Computed properties of Cu2ZrS3 (Cc)

This crystal was modelled from Cu2SnS3 (Cc) by replacing Sn by Zr.

Method
Structure relaxed by PBEsol in the program VASP. Also run on that structure: the hybrid HSE06 (VASP). Relaxed separately: the machine-learned potential PET-OMAD-S.

Computing times, on virtual CPUs of a shared AMD EPYC server
Method | k-points | One run
PBEsol (VASP) | 6×6×5 | 3.2 min on 4 CPUs
r2SCAN (VASP) | 6×6×5 | 8.1 min on 6 CPUs
HSE06 (VASP) | 3×3×3 | 9.8 min on 16 CPUs
PET-OMAD-S | n/a | under 1 s on 1 CPU
One run is the wall time to compute the 12-atom cell from scratch, at fixed geometry with those k-points, plus any analysis of its bands, orbitals and charges, which differs between methods.

The formation energy's elemental references include the S8 molecule.

Properties
Property | Method and value
Band gap (eV) | PBEsol gives 0.74, HSE06 gives 1.59
Formation energy (eV/atom) | PBEsol gives −0.806, PET-OMAD-S gives −0.817
Volume per atom (Å³) | PBEsol gives 19.28, PET-OMAD-S gives 19.16
Harmonic-mean electron mass (m_e) | PBEsol gives 0.757
Harmonic-mean hole mass (m_e) | PBEsol gives 0.69

In PBEsol the gap is indirect; the valence edge is mainly Cu d and S p; the conduction edge is mainly Zr d.

Stability
At 0 K, PET-OMAD-S finds almost no stiffness against one strain.

Structure
The crystal is monoclinic (Cc). Its primitive cell in fractional coordinates:
a, b, c = 6.477, 6.477, 6.718 Å; α, β, γ = 99.66°, 99.66°, 119.47°
S 0.5495 0.7327 0.8904
S 0.7327 0.5495 0.3904
S 0.3632 0.8745 0.3642
S 0.8745 0.3632 0.8642
S 0.1826 0.0117 0.8738
S 0.0117 0.1826 0.3738
Cu 0.9398 0.1095 0.0216
Cu 0.1095 0.9398 0.5216
Cu 0.7337 0.2373 0.508
Cu 0.2373 0.7337 0.008
Zr 0.5718 0.3991 0.0012
Zr 0.3991 0.5718 0.5012

Zr has 4 S at 2.39 to 2.47 Å; Cu has 4 S at 2.25 to 2.36 Å.